Crystal record: PbWS2Se2 (C2/m)

PbWS2Se2 was built from SnMoS2Se2 (C2/m; itself made from SnS2 by substitution) by replacing Mo by W, then replacing Sn by Pb.

r2SCAN+rVV10: meta-GGA DFT (our DFT code), gave the structure
HSE06: hybrid DFT (our DFT code), at the r2SCAN+rVV10 geometry
rVV10: plane-wave DFT (our DFT code), relaxed for itself
LDA: plane-wave DFT (VASP), at the r2SCAN+rVV10 geometry

Computing times, on virtual CPUs of a shared AMD EPYC server
Method | k-points | One run
r2SCAN+rVV10 (our DFT code) | 10×7×10 | 2.1 min on 1 CPU
r2SCAN+rVV10 (VASP) | 10×7×10 | not given
rVV10 (our DFT code) | 10×7×10 | 94 s on 1 CPU
LDA (VASP) | 10×7×10 | not given
r2SCAN (our DFT code) | 10×7×10 | 74 s on 1 CPU
HLE17 (VASP) | 10×7×10 | not given
HSE06 (our DFT code) | 8×6×8 | 62 s on 6 CPUs
One run is the wall time to compute the 6-atom cell from scratch, at fixed geometry with those k-points, plus any analysis of its bands, orbitals and charges, which differs between methods.

A machine-learned potential finds that this structure, once disturbed, distorts and gains at least 146 meV per atom. The formation energy's elemental references include the S8 molecule. HSE06 tends to make a metal's bands too wide and its moments too large, so a GGA is often nearer to measurement. The density of states is a broadened average over interpolated bands, and can be 20% or more from the value at the Fermi level itself.

data_PbWS2Se2
_symmetry_space_group_name_H-M 'C2/m'
_symmetry_Int_Tables_number 12
_cell_length_a 13.083
_cell_length_b 3.455
_cell_length_c 7.08
_cell_angle_alpha 90
_cell_angle_beta 114.5
_cell_angle_gamma 90
loop_
_atom_site_label
_atom_site_fract_x
_atom_site_fract_y
_atom_site_fract_z
S1 0.6124 0 0.236
Se1 0.1387 0 0.8412
W1 0 0 0
Pb1 0 0.5 0.5

At 0 K, rVV10 finds a vibration that is very soft or unstable.

Property | Method and value
Formation energy (eV/atom) | r2SCAN+rVV10 gives −0.374, rVV10 gives −0.322
Volume per atom (Å³) | r2SCAN+rVV10 gives 24.27, rVV10 gives 25.07
Density of states at E_F (states/eV per atom) | r2SCAN+rVV10 gives 0.39, HSE06 gives 0.30, rVV10 gives 0.48, LDA gives 0.47
Highest phonon at Γ (cm⁻¹) | rVV10 gives 320

It has no band gap in r2SCAN+rVV10, and the states at the Fermi level are mainly Se p and W d. It has none in HSE06 either.